Relaxed structures: KRh2P2

Films of KRh2P2 with (101) faces were cut to different thicknesses. Each has the bulk's composition, and bare surfaces. The in-plane lattice was held at the bulk's, and all atoms relaxed.

KRh2P2 (I4/mmm), relaxed in r2SCAN+SOC:
{"group": "I4/mmm", "cell": {"a": 3.901, "c": 13.132}, "sites": [["K", "2a", 0, 0, 0], ["P", "4e", 0, 0, 0.3466], ["Rh", "4d", 0, 0.5, 0.25]]}

The (101) surface of KRh2P2 (I4/mmm), 3.7 Å film, relaxed in r2SCAN:
5
Lattice="3.9002 0 0 -1.9501 6.8501 0 0 0 15.5917" pbc="T T F"
P 1.95 1.412 6.574
Rh 0 2.407 6.879
K 1.95 5.711 7.796
Rh 1.95 2.165 8.712
P 0 3.159 9.018

The (101) surface of KRh2P2 (I4/mmm), 3.7 Å film, relaxed in PBEsol:
5
Lattice="3.8803 0 0 -1.9402 6.7278 0 0 0 15.5917" pbc="T T F"
P 1.94 1.409 6.541
Rh 0 2.399 6.889
K 1.94 5.609 7.796
Rh 1.94 2.091 8.703
P 0 3.08 9.051

The (101) surface of KRh2P2 (I4/mmm), 3.7 Å film, relaxed in r2SCAN+SOC:
5
Lattice="3.9013 0 0 -1.9507 6.8495 0 0 0 15.5917" pbc="T T F"
P 1.951 1.404 6.577
Rh 0 2.403 6.879
K 1.951 5.71 7.796
Rh 1.951 2.168 8.713
P 0 3.167 9.014

The (101) surface of KRh2P2 (I4/mmm), 7.4 Å film, relaxed in r2SCAN:
10
Lattice="3.9002 0 0 -1.9501 6.8501 0 0 0 19.3072" pbc="T T F"
P 1.95 1.791 6.421
Rh 0 2.705 6.987
K 1.95 5.867 7.451
Rh 1.95 2.075 8.761
P 0 3.244 9.201
P 1.95 0.188 10.106
Rh 0 1.357 10.547
K 1.95 4.415 11.856
Rh 1.95 0.727 12.32
P 0 1.641 12.886

The (101) surface of KRh2P2 (I4/mmm), 7.4 Å film, relaxed in PBEsol:
10
Lattice="3.8803 0 0 -1.9402 6.7278 0 0 0 19.3072" pbc="T T F"
P 1.94 2 6.446
Rh 0 2.864 7.081
K 1.94 5.902 7.341
Rh 1.94 2.107 8.796
P 0 3.25 9.322
P 1.94 0.121 9.985
Rh 0 1.264 10.511
K 1.94 4.196 11.966
Rh 1.94 0.507 12.227
P 0 1.371 12.861

The (101) surface of KRh2P2 (I4/mmm), 7.4 Å film, relaxed in r2SCAN+SOC:
10
Lattice="3.9013 0 0 -1.9507 6.8495 0 0 0 19.3072" pbc="T T F"
P 1.951 1.782 6.423
Rh 0 2.698 6.985
K 1.951 5.862 7.456
Rh 1.951 2.072 8.76
P 0 3.243 9.197
P 1.951 0.189 10.11
Rh 0 1.359 10.547
K 1.951 4.419 11.852
Rh 1.951 0.733 12.323
P 0 1.65 12.884

The (101) surface of KRh2P2 (I4/mmm), 11.1 Å film, relaxed in r2SCAN:
15
Lattice="3.9002 0 0 -1.9501 6.8501 0 0 0 23.0227" pbc="T T F"
P 1.95 1.664 6.391
Rh 0 2.629 6.942
K 1.95 5.837 7.296
Rh 1.95 2.039 8.734
P 0 3.232 9.104
P 1.95 0.254 10.185
Rh 0 1.433 10.584
K 1.95 4.571 11.511
Rh 1.95 0.859 12.439
P 0 2.039 12.838
P 0 5.911 13.919
Rh 0 0.253 14.288
K 1.95 3.306 15.727
Rh 0 6.514 16.081
P 0 0.628 16.631

The (101) surface of KRh2P2 (I4/mmm), 11.1 Å film, relaxed in PBEsol:
15
Lattice="3.8803 0 0 -1.9402 6.7278 0 0 0 23.0227" pbc="T T F"
P 1.94 1.672 6.413
Rh 0 2.633 6.97
K 1.94 5.762 7.302
Rh 1.94 2.025 8.751
P 0 3.223 9.134
P 1.94 0.231 10.184
Rh 0 1.414 10.59
K 1.94 4.49 11.511
Rh 1.94 0.837 12.433
P 0 2.021 12.838
P 0 5.757 13.888
Rh 0 0.226 14.272
K 1.94 3.217 15.721
Rh 0 6.346 16.053
P 0 0.579 16.61

The (101) surface of KRh2P2 (I4/mmm), 11.1 Å film, relaxed in r2SCAN+SOC:
15
Lattice="3.9013 0 0 -1.9507 6.8495 0 0 0 23.0227" pbc="T T F"
P 1.951 1.656 6.393
Rh 0 2.62 6.939
K 1.951 5.83 7.312
Rh 1.951 2.036 8.734
P 0 3.229 9.101
P 1.951 0.253 10.185
Rh 0 1.433 10.583
K 1.951 4.571 11.511
Rh 1.951 0.86 12.439
P 0 2.04 12.837
P 0 5.912 13.922
Rh 0 0.256 14.289
K 1.951 3.312 15.711
Rh 0 6.522 16.084
P 0 0.636 16.63
